Relaxed structures: Co2Cu2Al3

In Co2Cu2Al3, every Co atom was replaced by Ni or Ir. Each began in the structure of Co2Cu2Al3, and the atoms and the lattice relaxed within its symmetry.

Co2Cu2Al3 (I4mm), spin-polarized, relaxed in HSE06 (doubtful):
{"group": "I4mm", "cell": {"a": 2.975, "c": 19.839}, "sites": [["Al", "2a", 0, 0, 0.0022], ["Al", "2a", 0, 0, 0.1368], ["Al", "2a", 0, 0, 0.292], ["Co", "2a", 0, 0, 0.5707], ["Co", "2a", 0, 0, 0.8567], ["Cu", "2a", 0, 0, 0.4282], ["Cu", "2a", 0, 0, 0.7133]]}

Ni2Cu2Al3 (I4mm), relaxed in PBEsol:
{"group": "I4mm", "cell": {"a": 2.927, "c": 19.659}, "sites": [["Al", "2a", 0, 0, 0.1393], ["Al", "2a", 0, 0, 0.2933], ["Al", "2a", 0, 0, 0.998], ["Cu", "2a", 0, 0, 0.4277], ["Cu", "2a", 0, 0, 0.7156], ["Ni", "2a", 0, 0, 0.5696], ["Ni", "2a", 0, 0, 0.8565]]}

Ni2Cu2Al3 (I4mm), relaxed in HSE06:
{"group": "I4mm", "cell": {"a": 2.911, "c": 20.217}, "sites": [["Al", "2a", 0, 0, 0.1381], ["Al", "2a", 0, 0, 0.2946], ["Al", "2a", 0, 0, 0.9991], ["Cu", "2a", 0, 0, 0.4278], ["Cu", "2a", 0, 0, 0.716], ["Ni", "2a", 0, 0, 0.5692], ["Ni", "2a", 0, 0, 0.8552]]}

Ir2Cu2Al3 (I4mm), relaxed in PBEsol:
{"group": "I4mm", "cell": {"a": 2.991, "c": 20.371}, "sites": [["Al", "2a", 0, 0, 0.1444], ["Al", "2a", 0, 0, 0.288], ["Al", "2a", 0, 0, 0.9956], ["Cu", "2a", 0, 0, 0.4321], ["Cu", "2a", 0, 0, 0.7144], ["Ir", "2a", 0, 0, 0.5704], ["Ir", "2a", 0, 0, 0.855]]}

Ir2Cu2Al3 (I4mm), relaxed in HSE06:
{"group": "I4mm", "cell": {"a": 2.983, "c": 20.709}, "sites": [["Al", "2a", 0, 0, 0.1429], ["Al", "2a", 0, 0, 0.29], ["Al", "2a", 0, 0, 0.9958], ["Cu", "2a", 0, 0, 0.432], ["Cu", "2a", 0, 0, 0.7149], ["Ir", "2a", 0, 0, 0.5697], ["Ir", "2a", 0, 0, 0.8547]]}

Ir2Cu2Al3 (I4mm), held on the lattice of Co2Cu2Al3, relaxed in r2SCAN:
{"group": "I4mm", "cell": {"a": 2.929, "c": 19.604}, "sites": [["Al", "2a", 0, 0, 0.1456], ["Al", "2a", 0, 0, 0.2864], ["Al", "2a", 0, 0, 0.9951], ["Cu", "2a", 0, 0, 0.4327], ["Cu", "2a", 0, 0, 0.7142], ["Ir", "2a", 0, 0, 0.5713], ["Ir", "2a", 0, 0, 0.8548]]}

Ir2Cu2Al3 (I4mm), held on the lattice of Co2Cu2Al3, relaxed in PBEsol:
{"group": "I4mm", "cell": {"a": 2.849, "c": 20.378}, "sites": [["Al", "2a", 0, 0, 0.1454], ["Al", "2a", 0, 0, 0.2858], ["Al", "2a", 0, 0, 0.996], ["Cu", "2a", 0, 0, 0.4325], ["Cu", "2a", 0, 0, 0.7147], ["Ir", "2a", 0, 0, 0.5708], ["Ir", "2a", 0, 0, 0.8549]]}

Ir2Cu2Al3 (I4mm), held on the lattice of Co2Cu2Al3, relaxed in HSE06:
{"group": "I4mm", "cell": {"a": 2.975, "c": 19.833}, "sites": [["Al", "2a", 0, 0, 0.1445], ["Al", "2a", 0, 0, 0.2883], ["Al", "2a", 0, 0, 0.995], ["Cu", "2a", 0, 0, 0.4324], ["Cu", "2a", 0, 0, 0.7143], ["Ir", "2a", 0, 0, 0.5708], ["Ir", "2a", 0, 0, 0.8547]]}
